Cubic RuRhInSn from first principles

RuRhInSn was built from RuRhZnSn (F-43m) by replacing Zn by In.

r2SCAN: meta-GGA DFT (our DFT code), gave the structure
HSE06: hybrid DFT (our DFT code), relaxed for itself
PBEsol: plane-wave DFT (our DFT code), relaxed for itself
RPA@r2SCAN: random-phase approximation (VASP), at the r2SCAN geometry

Computing times, on virtual CPUs of a shared AMD EPYC server
Method | k-points | One run
r2SCAN (our DFT code) | 11×11×11 | 42 s on 1 CPU
r2SCAN (GPAW) | 11×11×11 | not given
PBEsol (our DFT code) | 11×11×11 | 23 s on 1 CPU
r2SCAN+rVV10 (VASP) | 11×11×11 | not given
HSE06 (our DFT code) | 9×9×9 | 56 s on 4 CPUs
HISS (our DFT code) | 9×9×9 | 64 s on 4 CPUs
RPA@r2SCAN (VASP) | n/a | not given
One run is the wall time to compute the 4-atom cell from scratch, at fixed geometry with those k-points, plus any analysis of its bands, orbitals and charges, which differs between methods. The RPA's time for a cell covers about twenty starts of its program, on the primitive cell and several k-meshes, which count as one run.

The RPA's numerical error is about 5 meV per atom in a crystal with a clear gap and 15 in one without, or at times three times that, so it doesn't resolve smaller differences. The Fermi velocity is from interpolated bands, which at times puts it 10 to 20% too low. HSE06 tends to make a metal's bands too wide and its moments too large, so a GGA is often nearer to measurement. The density of states is a broadened average over interpolated bands, and can be 20% or more from the value at the Fermi level itself.

The crystal is cubic, F-43m (No. 216), with a = 6.414 Å. Its sites are In 4c (1/4, 1/4, 1/4); Ru 4a (0, 0, 0); Rh 4b (0, 0, 1/2); Sn 4d (1/4, 1/4, 3/4).

Property | r2SCAN | HSE06 | PBEsol | RPA@r2SCAN
Formation energy (eV/atom) | −0.253 | −0.403 | −0.236 | −0.301
Volume per atom (Å³) | 16.49 | 16.30 | 16.28 | n/a
Bulk modulus (GPa) | n/a | 185 | 182 | n/a
Density of states at E_F (states/eV per atom) | 0.51 | 0.34 | 0.55 | n/a
Shear modulus (GPa) | n/a | 64 | 56 | n/a
Debye temperature from elasticity (K) | n/a | 315 | 296 | n/a
Highest phonon at Γ (cm⁻¹) | 176 | 179 | 179 | n/a
Mean Fermi velocity (10⁵ m/s) | 3.7 | 4.7 | 3.6 | n/a

It has no band gap in r2SCAN, and the states at the Fermi level are mainly Ru d and Rh d. It has none in HSE06 or HISS either. Local-orbital optB88-vdW in the program CP2K disagrees on the formation energy, giving −0.029 eV/atom.

At 0 K, r2SCAN finds no imaginary vibration at the zone centre.